Relaxed structures: PdPt4

Hydrostatic pressure was applied to PdPt4. The atoms and the lattice relaxed at each pressure.

PdPt4 (C2/m), relaxed in OFR2 (VASP):
{"group": "C2/m", "cell": {"a": 9.189, "b": 2.768, "c": 6.78, "beta": 119.53}, "sites": [["Pd", "2b", 0, 0.5, 0], ["Pt", "4i", 0.1012, 0, 0.4022], ["Pt", "4i", 0.2, 0.5, 0.8023]]}

PdPt4 (C2/m), relaxed in vdW-DF-cx (SIESTA):
{"group": "C2/m", "cell": {"a": 9.184, "b": 2.767, "c": 6.775, "beta": 119.58}, "sites": [["Pd", "2b", 0, 0.5, 0], ["Pt", "4i", 0.101, 0, 0.4019], ["Pt", "4i", 0.2002, 0.5, 0.8022]]}

PdPt4 (C2/m), at 4 GPa, relaxed in r2SCAN (VASP):
{"group": "C2/m", "cell": {"a": 9.197, "b": 2.767, "c": 6.782, "beta": 119.55}, "sites": [["Pd", "2b", 0, 0.5, 0], ["Pt", "4i", 0.1013, 0, 0.4026], ["Pt", "4i", 0.1999, 0.5, 0.8024]]}

PdPt4 (C2/m), at 4 GPa, relaxed in PBEsol (VASP):
{"group": "C2/m", "cell": {"a": 9.122, "b": 2.75, "c": 6.731, "beta": 119.54}, "sites": [["Pd", "2b", 0, 0.5, 0], ["Pt", "4i", 0.101, 0, 0.4019], ["Pt", "4i", 0.2001, 0.5, 0.8022]]}

PdPt4 (C2/m), at 4 GPa, relaxed in OFR2 (VASP):
{"group": "C2/m", "cell": {"a": 9.144, "b": 2.755, "c": 6.746, "beta": 119.53}, "sites": [["Pd", "2b", 0, 0.5, 0], ["Pt", "4i", 0.101, 0, 0.4019], ["Pt", "4i", 0.2002, 0.5, 0.8023]]}

PdPt4 (C2/m), at 4 GPa, relaxed in vdW-DF-cx (SIESTA):
{"group": "C2/m", "cell": {"a": 9.136, "b": 2.753, "c": 6.741, "beta": 119.53}, "sites": [["Pd", "2b", 0, 0.5, 0], ["Pt", "4i", 0.1007, 0, 0.4013], ["Pt", "4i", 0.2004, 0.5, 0.802]]}

PdPt4 (C2/m), at 8 GPa, relaxed in r2SCAN (VASP):
{"group": "C2/m", "cell": {"a": 9.152, "b": 2.755, "c": 6.75, "beta": 119.55}, "sites": [["Pd", "2b", 0, 0.5, 0], ["Pt", "4i", 0.1012, 0, 0.4022], ["Pt", "4i", 0.2001, 0.5, 0.8023]]}

PdPt4 (C2/m), at 8 GPa, relaxed in PBEsol (VASP):
{"group": "C2/m", "cell": {"a": 9.081, "b": 2.738, "c": 6.702, "beta": 119.54}, "sites": [["Pd", "2b", 0, 0.5, 0], ["Pt", "4i", 0.1009, 0, 0.4016], ["Pt", "4i", 0.2002, 0.5, 0.8022]]}

PdPt4 (C2/m), at 8 GPa, relaxed in OFR2 (VASP):
{"group": "C2/m", "cell": {"a": 9.101, "b": 2.743, "c": 6.716, "beta": 119.54}, "sites": [["Pd", "2b", 0, 0.5, 0], ["Pt", "4i", 0.1009, 0, 0.4016], ["Pt", "4i", 0.2003, 0.5, 0.8023]]}

PdPt4 (C2/m), at 8 GPa, relaxed in vdW-DF-cx (SIESTA):
{"group": "C2/m", "cell": {"a": 9.094, "b": 2.742, "c": 6.712, "beta": 119.54}, "sites": [["Pd", "2b", 0, 0.5, 0], ["Pt", "4i", 0.1006, 0, 0.4011], ["Pt", "4i", 0.2005, 0.5, 0.802]]}

PdPt4 (C2/m), at 12 GPa, relaxed in r2SCAN (VASP):
{"group": "C2/m", "cell": {"a": 9.111, "b": 2.743, "c": 6.721, "beta": 119.54}, "sites": [["Pd", "2b", 0, 0.5, 0], ["Pt", "4i", 0.101, 0, 0.4019], ["Pt", "4i", 0.2002, 0.5, 0.8023]]}

PdPt4 (C2/m), at 12 GPa, relaxed in PBEsol (VASP):
{"group": "C2/m", "cell": {"a": 9.043, "b": 2.727, "c": 6.674, "beta": 119.54}, "sites": [["Pd", "2b", 0, 0.5, 0], ["Pt", "4i", 0.1008, 0, 0.4014], ["Pt", "4i", 0.2003, 0.5, 0.8021]]}

PdPt4 (C2/m), at 12 GPa, relaxed in OFR2 (VASP):
{"group": "C2/m", "cell": {"a": 9.062, "b": 2.732, "c": 6.687, "beta": 119.54}, "sites": [["Pd", "2b", 0, 0.5, 0], ["Pt", "4i", 0.1007, 0, 0.4013], ["Pt", "4i", 0.2004, 0.5, 0.8023]]}

PdPt4 (C2/m), at 12 GPa, relaxed in vdW-DF-cx (SIESTA):
{"group": "C2/m", "cell": {"a": 9.061, "b": 2.733, "c": 6.685, "beta": 119.56}, "sites": [["Pd", "2b", 0, 0.5, 0], ["Pt", "4i", 0.1005, 0, 0.401], ["Pt", "4i", 0.2006, 0.5, 0.8021]]}
